Ba2Rh2Al (R-3m)

This crystal was derived from Ba2Rh2Ga (R-3m) by replacing Ga by Al.

Method
The geometry is from r2SCAN (our DFT code, 500 eV cutoff) under symmetry constraints. Values from the hybrid HSE06 (our DFT code), PBEsol (our DFT code) and the machine-learned potential SevenNet-0 follow a separate relaxation.

Computing times, on virtual CPUs of a shared AMD EPYC server
Method | k-points | One run
r2SCAN (our DFT code) | 10×10×10 | 62 s on 1 CPU
r2SCAN (VASP) | 10×10×10 | not given
PBEsol (our DFT code) | 10×10×10 | 40 s on 1 CPU
MVS (VASP) | 10×10×10 | not given
r2SCAN+SOC (our DFT code) | 10×10×10 | 1.8 min on 2 CPUs
HSE06 (our DFT code) | 10×10×10 | 39 s on 16 CPUs
SevenNet-0 | n/a | under 1 s on 1 CPU
One run is the wall time to compute the 5-atom cell from scratch, at fixed geometry with those k-points, plus any analysis of its bands, orbitals and charges, which differs between methods.

HSE06 tends to make a metal's bands too wide and its moments too large, so a GGA is often nearer to measurement. The density of states is a broadened average over interpolated bands, and can be 20% or more from the value at the Fermi level itself.

Structure
data_Ba2Rh2Al
_symmetry_space_group_name_H-M 'R-3m'
_symmetry_Int_Tables_number 166
_cell_length_a 4.337
_cell_length_b 4.337
_cell_length_c 30.09
_cell_angle_alpha 90
_cell_angle_beta 90
_cell_angle_gamma 120
loop_
_atom_site_label
_atom_site_fract_x
_atom_site_fract_y
_atom_site_fract_z
Al1 0 0 0
Rh1 0 0 0.3136
Ba1 0 0 0.4191

Properties
Method | Formation energy (eV/atom) | Volume per atom (Å³) | Density of states at E_F (states/eV per atom) | Highest phonon at Γ (cm⁻¹)
r2SCAN | −0.509 | 32.68 | 0.65 | n/a
HSE06 | −0.610 | 32.60 | 0.52 | n/a
PBEsol | −0.448 | 31.24 | 0.79 | 314
SevenNet-0 | −0.634 | 34.83 | n/a | 298

It has no band gap in r2SCAN. It has none in HSE06 either.

Stability
At 0 K, PBEsol finds almost no stiffness against one strain.